Relaxed structures: PdZnAl4

One point defect at a time was put into strained PdZnAl4: Pd-on-Zn antisite; Pd vacancy. The perfect cell has 24 atoms. Its lattice was held, and the atoms relaxed.

A neutral Pd-on-Zn antisite in PdZnAl4 (I222), under -1.2% of biaxial strain in the (100) plane, 24-atom cell, relaxed in PBE (VASP):
{"group": "F222", "cell": {"a": 9.921, "b": 12.324, "c": 12.591}, "sites": [["Al", "16k", 0.1237, 0.1689, 0.9234], ["Al", "16k", 0.1238, 0.0756, 0.167], ["Al", "16k", 0.1245, 0.1773, 0.4239], ["Al", "16k", 0.1254, 0.0739, 0.6764], ["Pd", "4a", 0, 0, 0], ["Pd", "8e", 0.2389, 0, 0.5], ["Pd", "8j", 0.0001, 0.25, 0.75], ["Zn", "4b", 0, 0, 0.5], ["Zn", "4c", 0.25, 0.25, 0.25], ["Zn", "4d", 0.25, 0.25, 0.75]]}

A neutral Pd vacancy in PdZnAl4 (I222), under -1.2% of biaxial strain in the (100) plane, 24-atom cell, relaxed in PBE (VASP):
{"group": "F222", "cell": {"a": 9.921, "b": 12.324, "c": 12.591}, "sites": [["Al", "16k", 0.1214, 0.0731, 0.3259], ["Al", "16k", 0.1219, 0.1757, 0.5752], ["Al", "16k", 0.1307, 0.0765, 0.8333], ["Al", "16k", 0.1319, 0.1688, 0.0777], ["Pd", "4a", 0, 0, 0], ["Pd", "4c", 0.25, 0.25, 0.25], ["Pd", "4d", 0.25, 0.25, 0.75], ["Zn", "8e", 0.2247, 0, 0.5], ["Zn", "8j", 0.0001, 0.25, 0.25]]}
